Relaxed structures: Ba2ScAsO6

In Ba2ScAsO6, a fraction x of the O atoms was replaced by S. Every composition used one cell of 10 atoms with 6 of these sites, and the atoms and the lattice relaxed.

Ba2ScAsO6 (Fm-3m), relaxed in vdW-DF2 (SIESTA):
{"group": "Fm-3m", "cell": {"a": 8.276}, "sites": [["As", "4b", 0, 0, 0.5], ["Ba", "8c", 0.25, 0.25, 0.25], ["O", "24e", 0, 0, 0.2611], ["Sc", "4a", 0, 0, 0]]}

Ba2ScAsS2O4 (I4/mmm), unstable to distortion according to a learned potential, relaxed in PBEsol (our DFT code):
{"group": "I4/mmm", "cell": {"a": 5.819, "c": 9.557}, "sites": [["As", "2b", 0, 0, 0.5], ["Ba", "4d", 0, 0.5, 0.25], ["O", "8h", 0.2316, 0.2316, 0.5], ["S", "4e", 0, 0, 0.2564], ["Sc", "2a", 0, 0, 0]]}

Ba2ScAsS2O4 (I4/mmm), unstable to distortion according to a learned potential, relaxed in vdW-DF2 (SIESTA):
{"group": "I4/mmm", "cell": {"a": 6.074, "c": 9.925}, "sites": [["As", "2b", 0, 0, 0.5], ["Ba", "4d", 0, 0.5, 0.25], ["O", "8h", 0.2403, 0.2403, 0.5], ["S", "4e", 0, 0, 0.2564], ["Sc", "2a", 0, 0, 0]]}

Ba2ScAsS3O3 (Fmm2), unstable to distortion according to a learned potential, relaxed in PBEsol (our DFT code):
{"group": "Fmm2", "cell": {"a": 7.626, "b": 9.712, "c": 10.061}, "sites": [["As", "4a", 0, 0, 0.5368], ["Ba", "8b", 0.25, 0.25, 0.2503], ["O", "4a", 0, 0, 0.7103], ["O", "8d", 0.229, 0, 0.4974], ["S", "4a", 0, 0, 0.2469], ["S", "8c", 0, 0.2414, 0.4987], ["Sc", "4a", 0, 0, 0.013]]}

Ba2ScAsS3O3 (Fmm2), unstable to distortion according to a learned potential, relaxed in vdW-DF2 (SIESTA):
{"group": "Fmm2", "cell": {"a": 7.804, "b": 10.104, "c": 10.708}, "sites": [["As", "4a", 0, 0, 0.5357], ["Ba", "8b", 0.25, 0.25, 0.2674], ["O", "4a", 0, 0, 0.7065], ["O", "8d", 0.2341, 0, 0.4751], ["S", "4a", 0, 0, 0.2359], ["S", "8c", 0, 0.2421, 0.5108], ["Sc", "4a", 0, 0, 0.0153]]}

Ba2ScAsS5O (I4mm), unstable to distortion according to a learned potential, relaxed in PBEsol (our DFT code):
{"group": "I4mm", "cell": {"a": 6.956, "c": 8.765}, "sites": [["As", "2a", 0, 0, 0.4818], ["Ba", "4b", 0, 0.5, 0.2492], ["O", "2a", 0, 0, 0.2681], ["S", "2a", 0, 0, 0.7602], ["S", "8c", 0.244, 0.244, 0.4858], ["Sc", "2a", 0, 0, 0.0484]]}

Ba2ScAsS5O (I4mm), unstable to distortion according to a learned potential, relaxed in vdW-DF2 (SIESTA):
{"group": "I4mm", "cell": {"a": 7.372, "c": 9.256}, "sites": [["As", "2a", 0, 0, 0.4507], ["Ba", "4b", 0, 0.5, 0.2512], ["O", "2a", 0, 0, 0.2495], ["S", "2a", 0, 0, 0.7593], ["S", "8c", 0.2483, 0.2483, 0.0014], ["Sc", "2a", 0, 0, 0.0326]]}

Ba2ScAsS6 (Fm-3m), unstable to distortion according to a learned potential, relaxed in PBEsol (our DFT code):
{"group": "Fm-3m", "cell": {"a": 9.725}, "sites": [["As", "4b", 0, 0, 0.5], ["Ba", "8c", 0.25, 0.25, 0.25], ["S", "24e", 0, 0, 0.2553], ["Sc", "4a", 0, 0, 0]]}

Ba2ScAsS6 (Fm-3m), unstable to distortion according to a learned potential, relaxed in vdW-DF2 (SIESTA):
{"group": "Fm-3m", "cell": {"a": 10.232}, "sites": [["As", "4b", 0, 0, 0.5], ["Ba", "8c", 0.25, 0.25, 0.25], ["S", "24e", 0, 0, 0.2491], ["Sc", "4a", 0, 0, 0]]}
